Tetragonal CaMg2Cu4 from first principles

The starting structure is a calculated one from the Alexandria database (agm003258080).

Structure relaxed by r2SCAN in our DFT code. Also run on that structure: the hybrid HSE06 (our DFT code). Relaxed separately: PBEsol (our DFT code) and the machine-learned potential PET-OMAD-S.

Computing times, on virtual CPUs of a shared AMD EPYC server
Method | k-points | One run
r2SCAN (our DFT code) | 9×9×9 | 62 s on 1 CPU
PBEsol (our DFT code) | 9×9×9 | 46 s on 1 CPU
r2SCAN+D4 (VASP) | 9×9×9 | not given
r2SCAN-L (VASP) | 9×9×9 | not given
HSE06 (our DFT code) | 7×7×7 | 49 s on 6 CPUs
PET-OMAD-S | n/a | under 1 s on 1 CPU
One run is the wall time to compute the 7-atom cell from scratch, at fixed geometry with those k-points, plus any analysis of its bands, orbitals and charges, which differs between methods.

HSE06 tends to make a metal's bands too wide and its moments too large, so a GGA is often nearer to measurement. The density of states is a broadened average over interpolated bands, and can be 20% or more from the value at the Fermi level itself.

Property | Method and value
Formation energy (eV/atom) | r2SCAN gives −0.054, PBEsol gives −0.050, PET-OMAD-S gives −0.049
Volume per atom (Å³) | r2SCAN gives 16.82, PBEsol gives 16.49, PET-OMAD-S gives 16.50
Density of states at E_F (states/eV per atom) | r2SCAN gives 0.33, HSE06 gives 0.24, PBEsol gives 0.34
Highest phonon at Γ (cm⁻¹) | PBEsol gives 418, PET-OMAD-S gives 407

It has no band gap in r2SCAN. It has none in HSE06 either.

At 0 K, PBEsol finds it unstable, with imaginary vibration at the zone centre (down to 39i cm⁻¹).

data_CaMg2Cu4
_symmetry_space_group_name_H-M 'I4/mmm'
_symmetry_Int_Tables_number 139
_cell_length_a 6.6
_cell_length_b 6.6
_cell_length_c 5.407
_cell_angle_alpha 90
_cell_angle_beta 90
_cell_angle_gamma 90
loop_
_atom_site_label
_atom_site_fract_x
_atom_site_fract_y
_atom_site_fract_z
Mg1 0 0.5 0.25
Ca1 0 0 0
Cu1 0.3162 0.3162 0